Relaxed structures from a DFT study of a vacancy on N's site in GaN (P63mc)

They can include metastable forms, forms that only their symmetry keeps from distorting, and reference structures, such as a clean host or a free molecule. Many lattices were held, and may come from another functional.

A supercell with the defect (36 Ga and 35 N atoms, charge +3), relaxed in r2SCAN:
71
Lattice="9.567 0 0 4.7835 8.2853 0 0 0 10.3854" pbc="T T T"
N 3.181 1.855 1.936
N 6.382 1.855 1.936
N 7.958 4.587 1.936
N 11.171 4.587 1.936
N 6.358 7.359 1.936
N 12.772 7.358 1.936
N 4.781 4.6 1.952
N 9.565 7.362 1.951
Ga 4.781 0.915 2.594
Ga 3.204 3.69 2.617
Ga 6.359 3.69 2.617
Ga 4.781 6.422 2.617
Ga 7.973 6.443 2.594
Ga 11.157 6.443 2.594
Ga 1.893 0.745 2.721
Ga 7.67 0.745 2.721
Ga 9.565 4.028 2.722
N 4.787 0.924 4.537
N 7.975 6.446 4.537
N 11.166 6.446 4.537
N 1.6 0.922 4.565
N 7.974 0.922 4.565
N 3.195 3.686 4.552
N 6.379 3.686 4.552
N 9.57 3.687 4.566
N 4.787 6.444 4.553
Ga 9.57 1.844 5.196
Ga 3.221 1.868 5.217
Ga 6.353 1.868 5.217
Ga 4.787 4.605 5.206
Ga 7.94 4.618 5.217
Ga 11.2 4.618 5.217
Ga 6.374 7.331 5.217
Ga 12.766 7.331 5.217
Ga 9.57 7.367 5.199
N 4.781 4.601 7.15
N 9.565 7.363 7.144
N 3.197 1.844 7.15
N 6.366 1.844 7.15
N 9.565 1.839 7.161
N 7.961 4.607 7.15
N 11.169 4.607 7.15
N 6.377 7.351 7.15
N 12.753 7.351 7.15
Ga 1.626 0.899 7.731
Ga 7.936 0.899 7.731
Ga 9.565 3.72 7.731
Ga 4.781 0.91 7.79
Ga 3.196 3.686 7.791
Ga 6.367 3.686 7.791
Ga 4.781 6.432 7.791
Ga 7.978 6.447 7.79
Ga 11.152 6.447 7.79
N 1.615 0.913 9.736
N 4.787 0.922 9.746
N 7.959 0.913 9.736
N 3.194 3.686 9.746
N 6.38 3.686 9.746
N 9.57 3.705 9.736
N 4.787 6.445 9.746
N 7.977 6.448 9.746
N 11.163 6.448 9.746
Ga 9.57 1.844 9.928
Ga 3.204 1.855 10.352
Ga 6.369 1.855 10.352
Ga 4.787 4.606 10.378
Ga 7.96 4.611 10.352
Ga 11.18 4.611 10.352
Ga 6.377 7.352 10.352
Ga 9.57 7.367 10.369
Ga 12.763 7.352 10.352

A supercell with the defect (96 Ga and 95 N atoms, charge +3), relaxed in r2SCAN:
191
Lattice="12.756 0 0 6.378 11.047 0 0 0 15.5782" pbc="T T T"
N 3.194 1.855 1.942
N 6.377 1.856 1.938
N 9.561 1.856 1.942
N 11.145 4.6 1.942
N 14.365 4.6 1.942
N 9.554 7.357 1.938
N 15.958 7.356 1.938
N 7.962 10.113 1.941
N 17.55 10.113 1.942
N 4.779 4.6 1.951
N 7.975 4.601 1.951
N 6.378 7.367 1.95
N 12.756 7.36 1.951
N 11.158 10.128 1.951
N 14.354 10.128 1.951
Ga 4.834 0.914 2.599
Ga 7.921 0.915 2.599
Ga 3.208 3.693 2.62
Ga 6.377 3.693 2.598
Ga 9.546 3.694 2.621
Ga 4.793 6.437 2.598
Ga 7.962 6.438 2.598
Ga 11.141 6.492 2.6
Ga 14.371 6.491 2.599
Ga 6.378 9.181 2.621
Ga 9.598 9.164 2.6
Ga 12.756 9.206 2.596
Ga 15.915 9.164 2.599
Ga 1.92 0.731 2.723
Ga 10.834 0.731 2.723
Ga 12.755 4.059 2.723
N 4.782 0.922 4.546
N 7.977 0.922 4.546
N 6.379 3.682 4.548
N 4.784 6.445 4.548
N 7.974 6.445 4.548
N 11.163 6.441 4.546
N 14.351 6.441 4.546
N 9.566 9.208 4.546
N 12.757 9.206 4.545
N 15.949 9.208 4.546
N 1.6 0.918 4.561
N 11.158 0.918 4.561
N 3.191 3.683 4.559
N 9.567 3.684 4.56
N 12.756 3.688 4.561
N 6.379 9.205 4.56
Ga 6.379 1.847 5.204
Ga 12.757 1.842 5.197
Ga 3.219 1.861 5.233
Ga 9.539 1.862 5.233
Ga 4.795 4.609 5.204
Ga 7.962 4.61 5.204
Ga 11.13 4.619 5.233
Ga 14.384 4.619 5.233
Ga 6.379 7.352 5.204
Ga 9.563 7.362 5.204
Ga 12.757 7.37 5.202
Ga 15.951 7.362 5.204
Ga 7.971 10.091 5.234
Ga 11.167 10.125 5.202
Ga 14.348 10.125 5.202
Ga 17.544 10.091 5.233
N 6.378 1.84 7.148
N 12.756 1.841 7.134
N 4.783 4.602 7.149
N 7.972 4.603 7.15
N 6.378 7.363 7.15
N 9.567 7.364 7.148
N 12.756 7.364 7.146
N 15.945 7.364 7.148
N 11.161 10.126 7.146
N 14.351 10.126 7.146
N 3.187 1.84 7.162
N 9.568 1.84 7.162
N 11.162 4.602 7.163
N 14.349 4.602 7.162
N 7.972 10.127 7.163
N 17.54 10.127 7.162
Ga 1.593 0.921 7.804
Ga 4.79 0.915 7.798
Ga 7.966 0.915 7.798
Ga 11.162 0.921 7.804
Ga 3.196 3.686 7.803
Ga 6.378 3.682 7.796
Ga 9.559 3.686 7.803
Ga 12.756 3.681 7.804
Ga 4.783 6.443 7.796
Ga 7.972 6.443 7.796
Ga 11.162 6.452 7.798
Ga 14.349 6.452 7.798
Ga 6.378 9.197 7.803
Ga 9.574 9.202 7.798
Ga 12.756 9.206 7.792
Ga 15.937 9.202 7.798
N 4.787 0.92 9.746
N 7.971 0.92 9.746
N 3.192 3.685 9.749
N 6.379 3.683 9.746
N 9.565 3.685 9.749
N 4.784 6.445 9.746
N 7.974 6.445 9.746
N 11.163 6.448 9.746
N 14.351 6.448 9.746
N 6.379 9.204 9.749
N 9.571 9.206 9.747
N 12.757 9.207 9.743
N 15.943 9.206 9.746
N 1.592 0.923 9.759
N 11.166 0.923 9.759
N 12.757 3.68 9.759
Ga 3.199 1.845 10.375
Ga 6.379 1.844 10.383
Ga 9.558 1.845 10.374
Ga 12.757 1.842 10.393
Ga 4.789 4.606 10.383
Ga 7.969 4.607 10.383
Ga 11.155 4.611 10.374
Ga 14.358 4.611 10.375
Ga 6.379 7.36 10.383
Ga 9.566 7.365 10.383
Ga 12.757 7.369 10.383
Ga 15.947 7.365 10.383
Ga 7.976 10.117 10.375
Ga 11.165 10.126 10.383
Ga 14.349 10.126 10.383
Ga 17.538 10.118 10.374
N 3.201 1.845 12.337
N 6.377 1.843 12.341
N 9.554 1.846 12.337
N 4.784 4.603 12.34
N 7.97 4.604 12.34
N 11.15 4.612 12.337
N 14.36 4.611 12.337
N 6.377 7.362 12.34
N 9.564 7.363 12.341
N 12.755 7.365 12.341
N 15.946 7.363 12.341
N 7.974 10.112 12.337
N 11.162 10.126 12.341
N 14.349 10.126 12.341
N 17.537 10.113 12.337
N 12.755 1.841 12.395
Ga 1.637 0.895 12.917
Ga 11.118 0.896 12.917
Ga 12.755 3.732 12.916
Ga 4.794 0.916 12.969
Ga 7.961 0.917 12.969
Ga 3.197 3.687 12.968
Ga 6.377 3.684 12.972
Ga 9.557 3.687 12.967
Ga 4.784 6.442 12.972
Ga 7.969 6.442 12.972
Ga 11.158 6.455 12.969
Ga 14.352 6.455 12.969
Ga 6.377 9.195 12.967
Ga 9.575 9.198 12.969
Ga 12.755 9.206 12.972
Ga 15.936 9.198 12.969
N 1.616 0.908 14.935
N 4.784 0.919 14.934
N 7.973 0.92 14.934
N 11.141 0.909 14.935
N 3.189 3.683 14.936
N 6.378 3.685 14.933
N 9.567 3.683 14.935
N 12.756 3.708 14.935
N 4.785 6.443 14.933
N 7.972 6.444 14.933
N 11.164 6.446 14.934
N 14.35 6.446 14.934
N 6.379 9.206 14.935
N 9.569 9.207 14.934
N 12.757 9.207 14.936
N 15.945 9.207 14.934
Ga 12.757 1.842 15.096
Ga 7.974 10.104 15.55
Ga 6.379 1.847 15.553
Ga 3.21 1.852 15.55
Ga 9.548 1.852 15.551
Ga 4.79 4.607 15.568
Ga 7.966 4.607 15.567
Ga 11.143 4.616 15.55
Ga 14.37 4.616 15.55
Ga 6.378 7.357 15.567
Ga 9.563 7.362 15.552
Ga 12.757 7.369 15.564
Ga 15.95 7.363 15.553
Ga 11.166 10.125 15.563
Ga 14.348 10.125 15.564
Ga 17.54 10.104 15.55

A supercell with the defect (36 Ga and 35 N atoms, charge +3), relaxed in HSE06 with r2SCAN's correction to the forces for the k-mesh:
71
Lattice="9.5511 0 0 4.7755 8.2715 0 0 0 10.3603" pbc="T T T"
N 3.173 1.851 1.934
N 6.374 1.851 1.934
N 4.774 4.593 1.949
N 7.948 4.578 1.934
N 11.15 4.578 1.934
N 9.549 7.35 1.948
N 6.348 7.35 1.934
N 12.75 7.35 1.934
Ga 4.774 0.916 2.584
Ga 3.198 3.684 2.609
Ga 6.349 3.684 2.609
Ga 4.774 6.412 2.61
Ga 7.958 6.432 2.584
Ga 11.14 6.432 2.584
Ga 1.903 0.736 2.723
Ga 7.644 0.736 2.723
Ga 9.549 4.037 2.723
N 4.779 0.922 4.525
N 3.189 3.68 4.541
N 6.368 3.68 4.541
N 4.779 6.433 4.542
N 7.962 6.435 4.525
N 11.147 6.435 4.525
N 1.597 0.92 4.555
N 7.961 0.92 4.555
N 9.555 3.681 4.555
Ga 9.554 1.841 5.183
Ga 3.216 1.865 5.205
Ga 6.341 1.865 5.205
Ga 4.779 4.598 5.192
Ga 7.926 4.611 5.205
Ga 11.182 4.611 5.205
Ga 6.364 7.317 5.205
Ga 12.745 7.317 5.205
Ga 9.554 7.355 5.185
N 3.193 1.841 7.133
N 6.354 1.841 7.133
N 9.549 1.836 7.148
N 4.774 4.593 7.133
N 7.947 4.6 7.133
N 11.151 4.6 7.133
N 6.366 7.338 7.133
N 12.732 7.338 7.133
N 9.549 7.35 7.128
Ga 1.628 0.896 7.708
Ga 7.92 0.895 7.708
Ga 9.549 3.718 7.708
Ga 4.774 0.908 7.771
Ga 3.191 3.68 7.773
Ga 6.356 3.68 7.773
Ga 4.774 6.421 7.773
Ga 7.965 6.436 7.771
Ga 11.134 6.436 7.771
N 1.611 0.913 9.711
N 4.779 0.921 9.725
N 7.947 0.913 9.711
N 3.188 3.679 9.725
N 6.37 3.679 9.725
N 9.554 3.697 9.711
N 4.779 6.435 9.725
N 7.963 6.437 9.725
N 11.145 6.436 9.725
Ga 9.554 1.841 9.878
Ga 3.197 1.851 10.326
Ga 6.36 1.851 10.326
Ga 7.948 4.601 10.326
Ga 11.16 4.601 10.326
Ga 6.366 7.341 10.326
Ga 12.741 7.341 10.326
Ga 9.554 7.355 10.343
Ga 4.778 4.598 10.353

A supercell with the defect (36 Ga and 35 N atoms, charge +3), relaxed in PBEsol with r2SCAN's correction to the forces for the k-mesh:
71
Lattice="9.5416 0 0 4.7708 8.2633 0 0 0 10.3637" pbc="T T T"
N 3.172 1.852 1.93
N 6.365 1.852 1.931
N 4.768 4.588 1.947
N 7.936 4.574 1.93
N 11.142 4.573 1.931
N 6.339 7.339 1.93
N 9.539 7.342 1.945
N 12.739 7.339 1.93
Ga 4.769 0.913 2.59
Ga 3.196 3.68 2.612
Ga 6.341 3.681 2.612
Ga 4.769 6.404 2.612
Ga 7.952 6.427 2.59
Ga 11.127 6.427 2.59
Ga 1.886 0.743 2.716
Ga 7.651 0.744 2.716
Ga 9.539 4.016 2.716
N 4.775 0.921 4.528
N 3.187 3.677 4.542
N 6.362 3.677 4.542
N 4.775 6.427 4.542
N 7.955 6.43 4.528
N 11.136 6.43 4.528
N 1.596 0.92 4.556
N 7.953 0.92 4.556
N 9.545 3.678 4.557
Ga 9.545 1.839 5.184
Ga 3.212 1.863 5.206
Ga 6.336 1.863 5.206
Ga 4.774 4.593 5.196
Ga 7.919 4.606 5.207
Ga 11.17 4.606 5.206
Ga 6.358 7.311 5.206
Ga 9.545 7.348 5.189
Ga 12.733 7.311 5.206
N 3.188 1.839 7.135
N 6.348 1.839 7.135
N 9.539 1.834 7.143
N 4.768 4.588 7.134
N 7.939 4.595 7.135
N 11.139 4.595 7.135
N 6.359 7.331 7.135
N 9.539 7.342 7.129
N 12.719 7.331 7.135
Ga 1.621 0.897 7.714
Ga 7.916 0.897 7.714
Ga 9.539 3.709 7.714
Ga 4.769 0.907 7.774
Ga 3.187 3.675 7.776
Ga 6.35 3.675 7.776
Ga 4.769 6.415 7.776
Ga 7.957 6.429 7.774
Ga 11.122 6.429 7.774
N 1.611 0.911 9.716
N 4.775 0.919 9.725
N 7.937 0.911 9.716
N 3.186 3.676 9.725
N 6.363 3.676 9.725
N 9.545 3.696 9.716
N 4.774 6.428 9.725
N 7.957 6.431 9.725
N 11.134 6.431 9.725
Ga 9.545 1.84 9.914
Ga 3.196 1.85 10.331
Ga 6.352 1.85 10.331
Ga 7.939 4.599 10.331
Ga 11.151 4.599 10.331
Ga 6.361 7.332 10.331
Ga 9.545 7.348 10.348
Ga 12.729 7.332 10.331
Ga 4.774 4.594 10.357
